Cs4HgNi3F12 (R-3m)

This crystal was modelled from Cs4CdNi3F12 (R-3m) by replacing Cd by Hg.

Method
Structure relaxed by r2SCAN in the program VASP. Also run on that structure: the hybrid HSE03 (VASP) and PBEsol+U (VASP; U = 4 eV on Mn d, U = 5.3 eV on Ni d). Relaxed separately: PBEsol (GPAW).

Computing times, on virtual CPUs of a shared server
Method | k-points | One run
r2SCAN (VASP) | 4×4×4 | not given
r2SCAN (GPAW) | 4×4×4 | 1.8 h on 8 CPUs
PBEsol (GPAW) | 4×4×4 | 13 min on 8 CPUs
PBEsol+U (VASP) | 4×4×4 | not given
HSE03 (VASP) | 2×2×2 | not given
One run is the wall time to compute the 20-atom cell from scratch, at fixed geometry with those k-points, plus any analysis of its bands, orbitals and charges, which differs between methods.

Spin-orbit coupling is left out of the properties listed below, though the crystal holds Hg. The spins were started parallel, and another order may lie lower.

Properties
Property | r2SCAN | HSE03 | PBEsol | PBEsol+U
Band gap (eV) | 2.13 | 3.98 | 0.67 | 2.67
Formation energy (eV/atom) | −2.515 | n/a | −2.108 | n/a
Spin moment per atom (μB) | 0.30 | 0.30 | 0.30 | 0.30
Volume per atom (Å³) | 17.00 | n/a | 16.75 | n/a

In r2SCAN the valence edge is mainly Ni d.

Stability
At 0 K, the machine-learned potential PET-OMat-S finds no imaginary vibration in a supercell of 80 atoms.

Structure
{"space_group": "R-3m (No. 166, hexagonal axes)", "abc_angstrom": [6.248, 6.248, 30.18], "angles": [90, 90, 120], "sites": [["F", "18h", 0.0514, 0.5257, 0.1234], ["F", "18h", 0.1779, 0.3557, 0.0429], ["Ni", "6c", 0, 0, 0.4116], ["Ni", "3b", 0, 0, 0.5], ["Hg", "3a", 0, 0, 0], ["Cs", "6c", 0, 0, 0.2859], ["Cs", "6c", 0, 0, 0.1299]]}

Hg has 6 F at 2.32 Å.